Crystal record: V5Pd (P4/mmm)

This crystal was modelled from Ta5Pd (P4/mmm) by replacing Ta by V.

How was it computed?
The geometry is from r2SCAN (VASP, 500 eV cutoff) under symmetry constraints. Single-point runs followed with RPA@r2SCAN (VASP). Values from PBEsol (GPAW) and the machine-learned potential PET-OMAD-S follow a separate relaxation.

Computing times, on virtual CPUs of a shared Intel Xeon server
Method | k-points | One run
r2SCAN (VASP) | 11×11×4 | not given
r2SCAN (GPAW) | 11×11×4 | 3.6 min on 4 CPUs
PBEsol (GPAW) | 11×11×4 | 2.7 min on 2 CPUs
v2-sregTM (VASP) | 11×11×4 | not given
revTPSS (VASP) | 11×11×4 | not given
RPA@r2SCAN (VASP) | n/a | not given
PET-OMAD-S | n/a | under 1 s on 1 CPU
One run is the wall time to compute the 6-atom cell from scratch, at fixed geometry with those k-points, plus any analysis of its bands, orbitals and charges, which differs between methods. The RPA's time for a cell covers about twenty starts of its program, on the primitive cell and several k-meshes, which count as one run.

The RPA's numerical error is about 5 meV per atom in a crystal with a clear gap and 15 in one without, or at times three times that, so it doesn't resolve smaller differences. The density of states is a broadened average over interpolated bands, and can be 20% or more from the value at the Fermi level itself.

Where are the atoms?
The crystal is tetragonal (P4/mmm). Its primitive cell in JSON:
{"lattice_angstrom": [[3.0006, 0.0, 0.0], [0.0, 3.0006, 0.0], [0.0, 0.0, 9.0306]], "species": ["Pd", "V", "V", "V", "V", "V"], "fractional": [[0.5, 0.5, 0.5], [0.0, 0.0, 0.0], [0.0, 0.0, 0.3166], [0.0, 0.0, 0.6834], [0.5, 0.5, 0.1654], [0.5, 0.5, 0.8346]]}

What does the calculation predict?
Formation energy (eV/atom): r2SCAN gives −0.095, PBEsol gives −0.094, RPA@r2SCAN gives −0.105, PET-OMAD-S gives −0.100
Volume per atom (Å³): r2SCAN gives 13.55, PBEsol gives 13.32, PET-OMAD-S gives 13.22
Bulk modulus (GPa): PET-OMAD-S gives 183
Density of states at E_F (states/eV per atom): r2SCAN gives 1.03, PBEsol gives 1.12

It has no band gap in r2SCAN, and the states at the Fermi level are mainly V d.

What is known of its stability?
At 0 K, PET-OMAD-S finds no imaginary vibration in a supercell of 24 atoms.